Computed properties of TiZrSnSiO8 (P-1)

TiZrSnSiO8 was derived from HfSn2SiO8 (C2/m; itself made from SnO2 by substitution) by replacing Hf by Ti, then replacing 50% of the Sn by Zr in an ordered pattern.

Method
We optimised the atoms and lattice with plane-wave PBE in VASP, keeping the symmetry. We then ran G0W0@PBEsol (VASP) on the result. For comparison we relaxed it with the machine-learned potential MACE-MPA-0.

Computing times, on virtual CPUs of a shared server
Method | k-points | One run
PBE (VASP) | 5×5×5 | 5.9 min on 1 CPU
r2SCAN (VASP) | 5×5×5 | 3.2 min on 4 CPUs
HSE06 (VASP) | 3×3×3 | 5.7 min on 8 CPUs
G0W0@PBEsol (VASP) | 2×2×3 | 11 min on 16 CPUs
MACE-MPA-0 | n/a | under 1 s on 1 CPU
One run is the wall time to compute the 12-atom cell from scratch, at fixed geometry with those k-points, plus any analysis of its bands, orbitals and charges, which differs between methods.

The G0W0@PBEsol gap is rough, as its k-mesh is coarse.

Structure
The crystal is triclinic (P-1). Its primitive cell in fractional coordinates:
a, b, c = 5.534, 5.568, 4.67 Å; α, β, γ = 89.57°, 89.85°, 67.04°
O 0.862 0.858 0.8078
O 0.138 0.142 0.1922
O 0.3622 0.8186 0.6748
O 0.1758 0.6413 0.3183
O 0.358 0.3554 0.7735
O 0.642 0.6446 0.2265
O 0.8242 0.3587 0.6817
O 0.6378 0.1814 0.3252
Si 0.5 0.5 0.5
Zr 0.5 0 0
Sn 0 0.5 0
Ti 0 0 0.5

Properties
Property | Method and value
Band gap (eV) | PBE gives 1.64, G0W0@PBEsol gives 3.36
Formation energy (eV/atom) | PBE gives −2.566, MACE-MPA-0 gives −2.703
Volume per atom (Å³) | PBE gives 11.04, MACE-MPA-0 gives 11.05
Bulk modulus (GPa) | MACE-MPA-0 gives 209
Harmonic-mean hole mass (m_e) | PBE gives 1.86

In PBE the gap is direct; the valence edge is mainly O p; the conduction edge is mainly Ti d.

Stability
At 0 K, PBE finds it unstable, with imaginary vibration at the zone centre (down to 134i cm⁻¹).